Relaxed structures: Bi5SbSe4Te5

In Bi5SbSe4Te5, every Sb atom was replaced by Ga or As. Each began in the structure of Bi5SbSe4Te5, and the atoms and the lattice relaxed within its symmetry.

Bi5GaSe4Te5 (P3m1), unstable to distortion according to a learned potential, relaxed in PBE+D3(BJ) (VASP):
{"group": "P3m1", "cell": {"a": 4.224, "c": 28.963}, "sites": [["Bi", "1a", 0, 0, 0.3966], ["Bi", "1a", 0, 0, 0.5832], ["Bi", "1b", "1/3", "2/3", 0.076], ["Bi", "1c", "2/3", "1/3", 0.7286], ["Bi", "1c", "2/3", "1/3", 0.9308], ["Ga", "1b", "1/3", "2/3", 0.277], ["Se", "1b", "1/3", "2/3", 0.4492], ["Se", "1b", "1/3", "2/3", 0.8776], ["Se", "1c", "2/3", "1/3", 0.332], ["Se", "1c", "2/3", "1/3", 0.5304], ["Te", "1a", 0, 0, 0.0024], ["Te", "1a", 0, 0, 0.2313], ["Te", "1a", 0, 0, 0.791], ["Te", "1b", "1/3", "2/3", 0.6553], ["Te", "1c", "2/3", "1/3", 0.1386]]}

Bi5AsSe4Te5 (P3m1), relaxed in PBE+D3(BJ) (VASP):
{"group": "P3m1", "cell": {"a": 4.221, "c": 29.097}, "sites": [["As", "1b", "1/3", "2/3", 0.2791], ["Bi", "1a", 0, 0, 0.3967], ["Bi", "1a", 0, 0, 0.584], ["Bi", "1b", "1/3", "2/3", 0.0753], ["Bi", "1c", "2/3", "1/3", 0.7288], ["Bi", "1c", "2/3", "1/3", 0.9305], ["Se", "1b", "1/3", "2/3", 0.4496], ["Se", "1b", "1/3", "2/3", 0.8776], ["Se", "1c", "2/3", "1/3", 0.332], ["Se", "1c", "2/3", "1/3", 0.5316], ["Te", "1a", 0, 0, 0.0024], ["Te", "1a", 0, 0, 0.2271], ["Te", "1a", 0, 0, 0.7911], ["Te", "1b", "1/3", "2/3", 0.6561], ["Te", "1c", "2/3", "1/3", 0.1379]]}
